Relaxed structures: Nb3CN2

Films of Nb3CN2 with (100) faces were cut to different thicknesses. Each has the bulk's composition, and bare surfaces. Indices refer to the conventional cell of the ordered crystal (C2/m). On the cubic axes of the simpler crystal in which C and N aren't told apart, (100) is of the type {110}. The in-plane lattice was held at the bulk's, and all atoms relaxed.

Nb3CN2 (C2/m), relaxed in PBEsol (Quantum ESPRESSO):
{"group": "C2/m", "cell": {"a": 10.345, "b": 3.109, "c": 8.823, "beta": 115.09}, "sites": [["C", "4i", 0.1653, 0.5, 0.335], ["N", "2a", 0, 0, 0], ["N", "2c", 0, 0, 0.5], ["N", "4i", 0.1689, 0.5, 0.8355], ["Nb", "4i", 0.0056, 0, 0.2484], ["Nb", "4i", 0.1633, 0.5, 0.0886], ["Nb", "4i", 0.1741, 0.5, 0.5842]]}

The (100) surface of Nb3CN2 (C2/m), 4.7 Å film, relaxed in PBEsol (Quantum ESPRESSO):
12
Lattice="8.8227 0 0 0 3.109 0 0 0 16.2601" pbc="T T F"
C 4.399 0 6.54
N 8.81 0 6.588
Nb 2.294 0 6.753
Nb 6.503 0 6.753
Nb 8.81 1.554 7.977
N 2.193 1.554 8.13
N 6.604 1.554 8.13
Nb 4.399 1.554 8.283
Nb 2.092 0 9.507
Nb 6.706 0 9.507
N 4.399 0 9.672
C 8.81 0 9.721

The (100) surface of Nb3CN2 (C2/m), 9.4 Å film, relaxed in PBEsol (Quantum ESPRESSO):
24
Lattice="8.8227 0 0 0 3.109 0 0 0 20.944" pbc="T T F"
C 4.387 0 6.512
N 8.764 0 6.625
Nb 2.258 0 6.797
Nb 6.503 0 6.79
Nb 4.374 1.554 8.002
Nb 8.815 1.554 8.025
N 2.186 1.554 8.118
N 6.575 1.554 8.123
Nb 2.1 0 9.679
Nb 6.653 0 9.734
C 8.798 0 9.667
N 4.371 0 9.759
N 2.209 1.554 11.185
Nb 8.749 1.554 11.21
Nb 4.48 1.554 11.266
C 6.605 1.554 11.277
N 0.005 0 12.821
N 4.394 0 12.826
Nb 2.206 0 12.942
Nb 6.587 0 12.919
Nb 4.321 1.554 14.148
Nb 0.077 1.554 14.154
N 6.638 1.554 14.319
C 2.192 1.554 14.432

The (100) surface of Nb3CN2 (C2/m), 14.1 Å film, relaxed in PBEsol (Quantum ESPRESSO):
36
Lattice="8.8227 0 0 0 3.109 0 0 0 25.6279" pbc="T T F"
C 4.386 0 6.513
N 8.784 0 6.624
Nb 2.262 0 6.796
Nb 6.509 0 6.775
Nb 4.386 1.554 8.001
Nb 8.808 1.554 8.035
N 2.188 1.554 8.128
N 6.585 1.554 8.124
Nb 2.109 0 9.68
N 4.37 0 9.749
Nb 6.653 0 9.726
C 8.797 0 9.661
N 2.191 1.554 11.202
C 6.602 1.554 11.239
Nb 8.759 1.554 11.218
Nb 4.464 1.554 11.317
N 4.386 0 12.814
Nb 6.566 0 12.775
N 8.798 0 12.814
Nb 2.206 0 12.853
Nb 4.308 1.554 14.311
Nb 0.014 1.554 14.41
C 2.171 1.554 14.389
N 6.581 1.554 14.426
Nb 2.119 0 15.902
N 4.403 0 15.879
Nb 6.663 0 15.948
C 8.799 0 15.967
N 2.188 1.554 17.504
N 6.584 1.554 17.5
Nb 4.386 1.554 17.627
Nb 8.787 1.554 17.593
Nb 6.511 0 18.831
Nb 2.263 0 18.853
N 8.811 0 19.004
C 4.387 0 19.115
